Relaxed structures: Ti2TaAl3

In Ti2TaAl3, every Ti atom was replaced by Co, Ni or W. Each began in the structure of Ti2TaAl3, and the atoms and the lattice relaxed within its symmetry.

Ti2TaAl3 (Cmmm), relaxed in HISS (our DFT code):
{"group": "Cmmm", "cell": {"a": 3.971, "b": 11.905, "c": 4.082}, "sites": [["Al", "2c", 0, 0.5, 0.5], ["Al", "4j", 0, 0.1669, 0.5], ["Ta", "2a", 0, 0, 0], ["Ti", "4i", 0, 0.3331, 0]]}

Ti2TaAl3 (Cmmm), relaxed in optB88-vdW (CP2K):
{"group": "Cmmm", "cell": {"a": 3.996, "b": 11.937, "c": 4.11}, "sites": [["Al", "2c", 0, 0.5, 0.5], ["Al", "4j", 0, 0.1677, 0.5], ["Ta", "2a", 0, 0, 0], ["Ti", "4i", 0, 0.334, 0]]}

Co2TaAl3 (Cmmm), relaxed in PBEsol (our DFT code):
{"group": "Cmmm", "cell": {"a": 3.836, "b": 11.446, "c": 3.64}, "sites": [["Al", "2c", 0, 0.5, 0.5], ["Al", "4j", 0, 0.1762, 0.5], ["Co", "4i", 0, 0.3341, 0], ["Ta", "2a", 0, 0, 0]]}

Co2TaAl3 (Cmmm), relaxed in OFR2 (VASP):
{"group": "Cmmm", "cell": {"a": 3.826, "b": 11.421, "c": 3.647}, "sites": [["Al", "2c", 0, 0.5, 0.5], ["Al", "4j", 0, 0.1763, 0.5], ["Co", "4i", 0, 0.3341, 0], ["Ta", "2a", 0, 0, 0]]}

Co2TaAl3 (Cmmm), relaxed in HSE06 (our DFT code):
{"group": "Cmmm", "cell": {"a": 3.845, "b": 11.449, "c": 3.639}, "sites": [["Al", "2c", 0, 0.5, 0.5], ["Al", "4j", 0, 0.1776, 0.5], ["Co", "4i", 0, 0.3363, 0], ["Ta", "2a", 0, 0, 0]]}

Co2TaAl3 (Cmmm), relaxed in HISS (our DFT code):
{"group": "Cmmm", "cell": {"a": 3.844, "b": 11.395, "c": 3.607}, "sites": [["Al", "2c", 0, 0.5, 0.5], ["Al", "4j", 0, 0.1782, 0.5], ["Co", "4i", 0, 0.3364, 0], ["Ta", "2a", 0, 0, 0]]}

Ni2TaAl3 (Cmmm), relaxed in PBEsol (our DFT code):
{"group": "Cmmm", "cell": {"a": 3.833, "b": 11.502, "c": 3.675}, "sites": [["Al", "2c", 0, 0.5, 0.5], ["Al", "4j", 0, 0.1736, 0.5], ["Ni", "4i", 0, 0.3276, 0], ["Ta", "2a", 0, 0, 0]]}

Ni2TaAl3 (Cmmm), relaxed in OFR2 (VASP):
{"group": "Cmmm", "cell": {"a": 3.827, "b": 11.491, "c": 3.677}, "sites": [["Al", "2c", 0, 0.5, 0.5], ["Al", "4j", 0, 0.1735, 0.5], ["Ni", "4i", 0, 0.3274, 0], ["Ta", "2a", 0, 0, 0]]}

Ni2TaAl3 (Cmmm), relaxed in HSE06 (our DFT code):
{"group": "Cmmm", "cell": {"a": 3.855, "b": 11.621, "c": 3.647}, "sites": [["Al", "2c", 0, 0.5, 0.5], ["Al", "4j", 0, 0.1727, 0.5], ["Ni", "4i", 0, 0.3254, 0], ["Ta", "2a", 0, 0, 0]]}

Ni2TaAl3 (Cmmm), relaxed in HISS (our DFT code):
{"group": "Cmmm", "cell": {"a": 3.85, "b": 11.58, "c": 3.625}, "sites": [["Al", "2c", 0, 0.5, 0.5], ["Al", "4j", 0, 0.1727, 0.5], ["Ni", "4i", 0, 0.3251, 0], ["Ta", "2a", 0, 0, 0]]}

W2TaAl3 (Cmmm), relaxed in PBEsol (our DFT code):
{"group": "Cmmm", "cell": {"a": 4.313, "b": 10.084, "c": 4.267}, "sites": [["Al", "2c", 0, 0.5, 0.5], ["Al", "4j", 0, 0.1706, 0.5], ["Ta", "2a", 0, 0, 0], ["W", "4i", 0, 0.3317, 0]]}

W2TaAl3 (Cmmm), relaxed in OFR2 (VASP):
{"group": "Cmmm", "cell": {"a": 4.303, "b": 10.12, "c": 4.26}, "sites": [["Al", "2c", 0, 0.5, 0.5], ["Al", "4j", 0, 0.1707, 0.5], ["Ta", "2a", 0, 0, 0], ["W", "4i", 0, 0.3316, 0]]}

W2TaAl3 (Cmmm), relaxed in HSE06 (our DFT code):
{"group": "Cmmm", "cell": {"a": 4.334, "b": 10.086, "c": 4.28}, "sites": [["Al", "2c", 0, 0.5, 0.5], ["Al", "4j", 0, 0.1715, 0.5], ["Ta", "2a", 0, 0, 0], ["W", "4i", 0, 0.3312, 0]]}

W2TaAl3 (Cmmm), relaxed in HISS (our DFT code):
{"group": "Cmmm", "cell": {"a": 4.322, "b": 10.058, "c": 4.274}, "sites": [["Al", "2c", 0, 0.5, 0.5], ["Al", "4j", 0, 0.1718, 0.5], ["Ta", "2a", 0, 0, 0], ["W", "4i", 0, 0.3309, 0]]}

W2TaAl3 (Cmmm), relaxed in optB88-vdW (CP2K):
{"group": "Cmmm", "cell": {"a": 4.352, "b": 10.193, "c": 4.292}, "sites": [["Al", "2c", 0, 0.5, 0.5], ["Al", "4j", 0, 0.1707, 0.5], ["Ta", "2a", 0, 0, 0], ["W", "4i", 0, 0.3316, 0]]}

Ni2TaAl3 (Cmmm), held on the lattice of Ti2TaAl3, relaxed in r2SCAN (our DFT code):
{"group": "Cmmm", "cell": {"a": 3.984, "b": 11.906, "c": 4.087}, "sites": [["Al", "2c", 0, 0.5, 0.5], ["Al", "4j", 0, 0.1713, 0.5], ["Ni", "4i", 0, 0.3319, 0], ["Ta", "2a", 0, 0, 0]]}

Ni2TaAl3 (Cmmm), held on the lattice of Ti2TaAl3, relaxed in PBEsol (our DFT code):
{"group": "Cmmm", "cell": {"a": 3.964, "b": 11.846, "c": 4.065}, "sites": [["Al", "2c", 0, 0.5, 0.5], ["Al", "4j", 0, 0.1715, 0.5], ["Ni", "4i", 0, 0.3321, 0], ["Ta", "2a", 0, 0, 0]]}

Ni2TaAl3 (Cmmm), held on the lattice of Ti2TaAl3, relaxed in OFR2 (VASP):
{"group": "Cmmm", "cell": {"a": 3.967, "b": 11.857, "c": 4.072}, "sites": [["Al", "2c", 0, 0.5, 0.5], ["Al", "4j", 0, 0.1714, 0.5], ["Ni", "4i", 0, 0.3321, 0], ["Ta", "2a", 0, 0, 0]]}

Ni2TaAl3 (Cmmm), held on the lattice of Ti2TaAl3, relaxed in HSE06 (our DFT code):
{"group": "Cmmm", "cell": {"a": 3.979, "b": 11.925, "c": 4.081}, "sites": [["Al", "2c", 0, 0.5, 0.5], ["Al", "4j", 0, 0.1702, 0.5], ["Ni", "4i", 0, 0.3303, 0], ["Ta", "2a", 0, 0, 0]]}

Ni2TaAl3 (Cmmm), held on the lattice of Ti2TaAl3, relaxed in HISS (our DFT code):
{"group": "Cmmm", "cell": {"a": 3.969, "b": 11.907, "c": 4.083}, "sites": [["Al", "2c", 0, 0.5, 0.5], ["Al", "4j", 0, 0.1698, 0.5], ["Ni", "4i", 0, 0.3302, 0], ["Ta", "2a", 0, 0, 0]]}
